Relaxed structures: Ir3Cu2

Films of Ir3Cu2 with (10-11) faces were cut to different thicknesses. Each has the bulk's composition, and bare surfaces. Indices refer to the conventional cell of the ordered crystal (R-3m). On the cubic axes of the simpler crystal in which Cu and Ir aren't told apart, (10-11) is of the type {733}. The in-plane lattice was held at the bulk's, and all atoms relaxed.

The (10-11) surface of Ir3Cu2 (R-3m), 4.6 Å film, relaxed in r2SCAN (doubtful: the cells may differ in a second way, such as a distortion that only some of them made, so their differences needn't come from the stated change):
10
Lattice="10.7797 -0.0021 0 -0.3344 2.6663 0 0 0 17.1562" pbc="T T F"
Cu 1.909 0.239 6.526
Ir 4.173 0.523 7.374
Ir -0.127 1.338 7.506
Ir 6.167 2.128 7.599
Cu 8.557 2.427 8.411
Cu 2.222 1.633 8.745
Ir 0.461 0.058 9.65
Ir 4.612 1.933 9.557
Ir 6.94 0.87 9.782
Cu 9.204 1.154 10.63

The (10-11) surface of Ir3Cu2 (R-3m), 4.6 Å film, relaxed in PBEsol (doubtful: the cells may differ in a second way, such as a distortion that only some of them made, so their differences needn't come from the stated change):
10
Lattice="10.7485 0 0 -0.3329 2.6544 0 0 0 17.1562" pbc="T T F"
Cu 1.918 0.241 6.539
Ir 4.171 0.523 7.4
Ir -0.116 1.334 7.505
Ir 6.161 2.121 7.581
Cu 8.537 2.419 8.406
Cu 2.212 1.625 8.75
Ir 4.588 1.923 9.575
Ir 0.449 0.056 9.651
Ir 6.91 0.867 9.756
Cu 9.163 1.149 10.617

The (10-11) surface of Ir3Cu2 (R-3m), 6.9 Å film, relaxed in r2SCAN:
15
Lattice="10.7797 -0.0021 0 -0.3344 2.6663 0 0 0 19.4669" pbc="T T F"
Cu 2.137 0.268 6.774
Ir 6.224 2.135 7.136
Ir -0.046 1.348 7.503
Ir 4.376 0.549 7.827
Cu 8.562 2.428 8.227
Cu 2.199 1.63 8.873
Ir 6.78 0.85 9.316
Ir 0.334 0.042 9.733
Ir 4.333 1.898 10.151
Cu 8.914 1.118 10.593
Cu 2.551 0.32 11.24
Ir 6.737 2.199 11.64
Ir 0.379 1.402 11.964
Ir 4.889 0.613 12.331
Cu 8.976 2.48 12.693

The (10-11) surface of Ir3Cu2 (R-3m), 6.9 Å film, relaxed in PBEsol:
15
Lattice="10.7485 0 0 -0.3329 2.6544 0 0 0 19.4669" pbc="T T F"
Cu 2.142 0.269 6.787
Ir 6.221 2.128 7.127
Ir -0.034 1.344 7.511
Ir 4.377 0.549 7.838
Cu 8.538 2.419 8.235
Cu 2.201 1.624 8.886
Ir 6.742 0.846 9.315
Ir 0.333 0.042 9.733
Ir 4.34 1.892 10.152
Cu 8.881 1.114 10.58
Cu 2.543 0.319 11.232
Ir 6.704 2.189 11.629
Ir 0.366 1.394 11.956
Ir 4.861 0.61 12.34
Cu 8.94 2.469 12.679
